Relaxed structures: Au2CdSiSe4

In Au2CdSiSe4, a fraction x of the Cd atoms was replaced by Zn. Every composition used one cell of 16 atoms with 2 of these sites, and the atoms and the lattice relaxed.

Au2CdSiSe4 (Pmn21), relaxed in HSE06 (VASP):
{"group": "Pmn2_1", "cell": {"a": 8.072, "b": 7.777, "c": 6.789}, "sites": [["Au", "4b", 0.2056, 0.2746, 0.5602], ["Cd", "2a", 0, 0.3638, 0.9162], ["Se", "2a", 0, 0.417, 0.3403], ["Se", "2a", 0, 0.6936, 0.8208], ["Se", "4b", 0.2268, 0.8416, 0.3875], ["Si", "2a", 0, 0.6856, 0.4861]]}

Au2CdSiSe4 (Pmn21), relaxed in PBEsol (GPAW):
{"group": "Pmn2_1", "cell": {"a": 8.01, "b": 7.316, "c": 6.665}, "sites": [["Au", "4b", 0.2042, 0.2521, 0.5545], ["Cd", "2a", 0, 0.3517, 0.8989], ["Se", "2a", 0, 0.4142, 0.3318], ["Se", "2a", 0, 0.7039, 0.8364], ["Se", "4b", 0.2288, 0.8671, 0.3953], ["Si", "2a", 0, 0.6958, 0.492]]}

Au4ZnCdSi2Se8 (Pm), relaxed in PBEsol (GPAW):
{"group": "Pm", "cell": {"a": 6.655, "b": 7.869, "c": 7.286, "beta": 90.73}, "sites": [["Au", "2c", 0.0597, 0.292, 0.2457], ["Au", "2c", 0.5514, 0.1989, 0.7469], ["Cd", "1b", 0.4048, 0.5, 0.3547], ["Se", "1a", 0.3158, 0, 0.5806], ["Se", "1a", 0.841, 0, 0.3283], ["Se", "1b", 0.3389, 0.5, 0.7069], ["Se", "1b", 0.8355, 0.5, 0.4065], ["Se", "2c", 0.4029, 0.2296, 0.131], ["Se", "2c", 0.9007, 0.2616, 0.8579], ["Si", "1a", 0.4945, 0, 0.311], ["Si", "1b", 0.9939, 0.5, 0.6904], ["Zn", "1a", 0.8637, 0, 0.6585]]}

Au4ZnCdSi2Se8 (Pm), relaxed in r2SCAN (VASP):
{"group": "Pm", "cell": {"a": 6.771, "b": 7.934, "c": 7.492, "beta": 90.72}, "sites": [["Au", "2c", 0.0713, 0.2986, 0.2596], ["Au", "2c", 0.556, 0.1978, 0.7327], ["Cd", "1b", 0.4191, 0.5, 0.365], ["Se", "1a", 0.3212, 0, 0.578], ["Se", "1a", 0.8284, 0, 0.3286], ["Se", "1b", 0.3256, 0.5, 0.7075], ["Se", "1b", 0.8426, 0.5, 0.4089], ["Se", "2c", 0.3986, 0.2284, 0.1416], ["Se", "2c", 0.8922, 0.2634, 0.8465], ["Si", "1a", 0.4911, 0, 0.3123], ["Si", "1b", 0.9896, 0.5, 0.6892], ["Zn", "1a", 0.8638, 0, 0.6501]]}

Au2ZnSiSe4 (Pmn21), relaxed in PBEsol (GPAW):
{"group": "Pmn2_1", "cell": {"a": 7.742, "b": 7.242, "c": 6.624}, "sites": [["Au", "4b", 0.201, 0.246, 0.5559], ["Se", "2a", 0, 0.4114, 0.3168], ["Se", "2a", 0, 0.6734, 0.8442], ["Se", "4b", 0.2387, 0.8604, 0.4079], ["Si", "2a", 0, 0.6832, 0.4961], ["Zn", "2a", 0, 0.3413, 0.8741]]}
